Relaxed structures: Zn4SiGe3As8

In Zn4SiGe3As8, every Ge atom was replaced by Sn or Pb. Each began in the structure of Zn4SiGe3As8, and the atoms and the lattice relaxed within its symmetry.

Zn4Sn3SiAs8 (C2), relaxed in PBEsol (GPAW):
{"group": "C2", "cell": {"a": 8.157, "b": 11.547, "c": 8.186, "beta": 90.12}, "sites": [["As", "4c", 0.0131, 0.6282, 0.7311], ["As", "4c", 0.0152, 0.1127, 0.2503], ["As", "4c", 0.229, 0.8711, 0.9881], ["As", "4c", 0.2482, 0.3861, 0.4879], ["Si", "2b", 0, 0.4957, 0.5], ["Sn", "2a", 0, 0.4922, 0], ["Sn", "4c", 0.2318, 0.2486, 0.7442], ["Zn", "2a", 0, 0.0077, 0], ["Zn", "2b", 0, 0.007, 0.5], ["Zn", "4c", 0.2306, 0.252, 0.2558]]}

Zn4Pb3SiAs8 (C2), relaxed in PBEsol (GPAW):
{"group": "C2", "cell": {"a": 8.224, "b": 11.734, "c": 8.275, "beta": 90.21}, "sites": [["As", "4c", 0.0185, 0.6284, 0.7239], ["As", "4c", 0.0236, 0.1099, 0.2506], ["As", "4c", 0.2208, 0.8688, 0.9808], ["As", "4c", 0.2463, 0.3898, 0.4825], ["Pb", "2a", 0, 0.4921, 0], ["Pb", "4c", 0.231, 0.2487, 0.7433], ["Si", "2b", 0, 0.4978, 0.5], ["Zn", "2a", 0, 0.0081, 0], ["Zn", "2b", 0, 0.0065, 0.5], ["Zn", "4c", 0.232, 0.2521, 0.2591]]}

Zn4Sn3SiAs8 (C2), held on the lattice of Zn4SiGe3As8, relaxed in r2SCAN (VASP):
{"group": "C2", "cell": {"a": 7.986, "b": 11.218, "c": 8.01, "beta": 90.05}, "sites": [["As", "4c", 0.012, 0.6295, 0.7307], ["As", "4c", 0.0166, 0.1114, 0.2509], ["As", "4c", 0.2295, 0.8711, 0.9891], ["As", "4c", 0.2467, 0.3865, 0.4867], ["Si", "2b", 0, 0.4967, 0.5], ["Sn", "2a", 0, 0.4935, 0], ["Sn", "4c", 0.2298, 0.2487, 0.7431], ["Zn", "2a", 0, 0.0076, 0], ["Zn", "2b", 0, 0.0042, 0.5], ["Zn", "4c", 0.2322, 0.2516, 0.2548]]}

Zn4Sn3SiAs8 (C2), held on the lattice of Zn4SiGe3As8, relaxed in PBEsol (GPAW):
{"group": "C2", "cell": {"a": 7.961, "b": 11.206, "c": 7.997, "beta": 90.05}, "sites": [["As", "4c", 0.013, 0.631, 0.7311], ["As", "4c", 0.0182, 0.11, 0.251], ["As", "4c", 0.2287, 0.8708, 0.9878], ["As", "4c", 0.2479, 0.3863, 0.4867], ["Si", "2b", 0, 0.4974, 0.5], ["Sn", "2a", 0, 0.4942, 0], ["Sn", "4c", 0.2286, 0.2486, 0.7437], ["Zn", "2a", 0, 0.0071, 0], ["Zn", "2b", 0, 0.0036, 0.5], ["Zn", "4c", 0.2313, 0.2521, 0.2557]]}
